BaLaCu2As2 (P-3m1)

BaLaCu2As2 was modelled from BaLaNi2As2 (P-3m1) by replacing Ni by Cu.

Our DFT code relaxed the cell in r2SCAN, with our DFT code's soft PAW datasets, plane waves to 500 eV, Gaussian smearing of 0.1 eV. A copy was also relaxed with PBEsol (our DFT code).

Computing times, on virtual CPUs of a shared AMD EPYC server
Method | k-points | One run
r2SCAN (our DFT code) | 10×10×4 | 42 s on 1 CPU
PBEsol (our DFT code) | 10×10×4 | 28 s on 1 CPU
SCAN (VASP) | 10×10×4 | not given
mBEEF (VASP) | 10×10×4 | not given
HSE06 (our DFT code) | 8×8×3 | 40 s on 4 CPUs
One run is the wall time to compute the 6-atom cell from scratch, at fixed geometry with those k-points, plus any analysis of its bands, orbitals and charges, which differs between methods.

The plasma energy is the unscreened one, from the bands' slopes on the Fermi surface, which was sampled on a fine grid of its own, and not on the k-mesh. It is not the plasmon's energy, which is shifted by transitions between bands. Among metals that have been measured, Drude fits to optical data mostly come within 10% of such values for simple and noble metals. They are up to about 40% lower for transition metals and their compounds, and lower still for strongly correlated ones. The mean over directions is a root mean square, and can be far from the value in any one direction: here the values in the basal plane and along c differ by a factor of up to 4.1. The resistivity is only the part that phonons cause in a perfect, ordered crystal, by the Boltzmann equation with harmonic phonons and no thermal expansion. In tests, half of 74 compounds measured 1.1 to 2 times r2SCAN's value, or 1.2 to 2.1 times PBEsol's, in part from their defects. A quarter measured more, carbides often several times as much, and a few about a third less than was computed. The mean over directions is the inverse of the mean conductivity, and is near a polycrystal's value.

The crystal is trigonal (P-3m1). Its primitive cell in extended XYZ format, in Å:
6
Lattice="4.2249 0 0 -2.1124 3.6589 0 0 0 9.0124" pbc="T T T"
Cu 0 2.439 2.502
Cu 2.112 1.22 6.511
As 0 2.439 6.625
As 2.112 1.22 2.387
Ba 0 0 0
La 0 0 4.506

At 0 K, r2SCAN finds no imaginary vibration in a supercell of 192 atoms, though the machine-learned potential PET-OMat-S finds it unstable, with imaginary vibration in a supercell of 24 atoms (down to 86i cm⁻¹).

Property | Method and value
Formation energy (eV/atom) | r2SCAN gives −0.989, PBEsol gives −0.863
Volume per atom (Å³) | r2SCAN gives 23.22, PBEsol gives 22.41
Resistivity from phonons at 300 K (mean over directions), in μΩ cm | r2SCAN gives 98.9, PBEsol gives 75.8
Drude plasma energy (mean over directions), in eV | r2SCAN gives 2.34, PBEsol gives 2.57

It has no band gap in r2SCAN. It has none in HSE06 either.